Crystal record: LaGa2BO6 (R32)

The starting structure is that of LaCrO3 (R-3c), with Cr replaced by Ga and half of the La replaced by B in one ordered arrangement.

Structure relaxed by PBE in the program VASP. Also run on that structure: the hybrid HSE06 (VASP) and TPSS (VASP). Relaxed separately: the machine-learned potential MACE-MPA-0.

Computing times, on virtual CPUs of a shared server
Method | k-points | One run
PBE (VASP) | 6×6×6 | 2.5 min on 1 CPU
TPSS (VASP) | 6×6×6 | 3.5 min on 2 CPUs
HSE06 (VASP) | 3×3×3 | 15 min on 2 CPUs
MACE-MPA-0 | n/a | under 1 s on 1 CPU
One run is the wall time to compute the 10-atom cell from scratch, at fixed geometry with those k-points, plus any analysis of its bands, orbitals and charges, which differs between methods.

A machine-learned potential finds that this structure, once disturbed, distorts and gains at least 319 meV per atom.

Property | Method and value
Band gap (eV) | PBE gives 1.17, HSE06 gives 2.76, TPSS gives 1.27
Formation energy (eV/atom) | PBE gives −2.018, MACE-MPA-0 gives −2.167
Volume per atom (Å³) | PBE gives 11.17, MACE-MPA-0 gives 11.17
Harmonic-mean electron mass (m_e) | PBE gives 0.380

In PBE the gap is indirect; the valence edge is mainly O p; the conduction edge is mainly Ga s and O s.

At 0 K, MACE-MPA-0 finds it unstable against strain.

The crystal is trigonal (R32). Its primitive cell in extended XYZ format, in Å:
10
Lattice="2.5775 1.4881 4.853 -2.5775 1.4881 4.853 0 -2.9763 4.853" pbc="T T T"
B 0 0 0
O 1.106 1.915 7.279
O 1.106 -1.915 7.279
O -2.211 0 7.279
O 1.852 0.231 4.853
O -1.126 1.488 4.853
O -0.726 -1.719 4.853
Ga 0 0 3.56
Ga 0 0 10.998
La 0 0 7.279

La has 3 O at 2.21 Å; Ga has 6 O at 1.91 to 2.27 Å; B has 3 O at 1.45 Å.